Relaxed structures: GeSi2N4

In GeSi2N4, one N atom in 16 (site 3 of 4) was replaced by C or O. All runs used one cell of 28 atoms, in which the atoms and the lattice relaxed.

C substituting for N (site 3 of 4) in GeSi2N4 (P21/m), 1 in 16, spin-polarized, relaxed in PBEsol (Quantum ESPRESSO):
28
Lattice="0 -5.9707 0 7.7707 0 -0.0462 3.8456 2.9853 6.7505" pbc="T T T"
N 5.286 -5.228 0.249
N 5.286 -2.235 0.249
Si 5.277 -3.732 1.181
Si 5.283 -0.746 1.191
Ge 2.215 -3.732 1.53
Ge 2.236 -0.746 1.595
N 1.309 -2.249 2.082
N 1.309 0.756 2.082
N 3.914 -3.732 2.249
N 6.693 -3.732 2.209
N 6.707 -0.746 2.201
N 3.94 -0.746 2.288
Si 7.489 -2.24 2.71
Si 7.489 0.747 2.71
Si 4.128 -3.732 3.973
Si 4.127 -0.746 3.999
N 7.7 -2.218 4.431
N 7.7 0.725 4.431
N 4.917 -2.24 4.468
N 4.917 0.747 4.468
N 10.326 -3.732 4.674
N 10.326 -0.746 4.685
Ge 9.391 -2.24 5.153
Ge 9.391 0.748 5.153
Si 6.33 -2.204 5.494
Si 6.33 0.711 5.494
N 6.291 -0.746 6.439
C 6.319 2.239 6.476

O substituting for N (site 3 of 4) in GeSi2N4 (P21/m), 1 in 16, spin-polarized, relaxed in PBEsol (Quantum ESPRESSO):
28
Lattice="0 -5.9184 0 7.8288 0 -0.0525 3.8692 2.9592 6.81" pbc="T T T"
N 5.303 -5.185 0.253
N 5.303 -2.213 0.253
Si 5.301 -3.699 1.2
Si 5.329 -0.74 1.222
Ge 2.237 -3.699 1.556
Ge 2.27 -0.74 1.673
N 6.718 -3.699 2.235
N 1.323 -2.253 2.167
N 6.77 -0.74 2.212
N 1.323 0.773 2.167
N 3.938 -3.699 2.279
N 4.019 -0.74 2.351
Si 7.547 -2.228 2.735
Si 7.547 0.748 2.735
Si 4.134 -3.699 4.009
Si 4.146 -0.74 4.054
N 4.934 -2.223 4.535
N 7.759 -2.183 4.461
N 4.934 0.744 4.535
N 7.759 0.704 4.461
N 10.397 -3.699 4.724
N 10.399 -0.74 4.734
Ge 9.449 -2.22 5.211
Ge 9.449 0.741 5.211
Si 6.376 -2.186 5.477
Si 6.376 0.706 5.477
O 6.393 2.219 6.191
N 6.337 -0.74 6.491
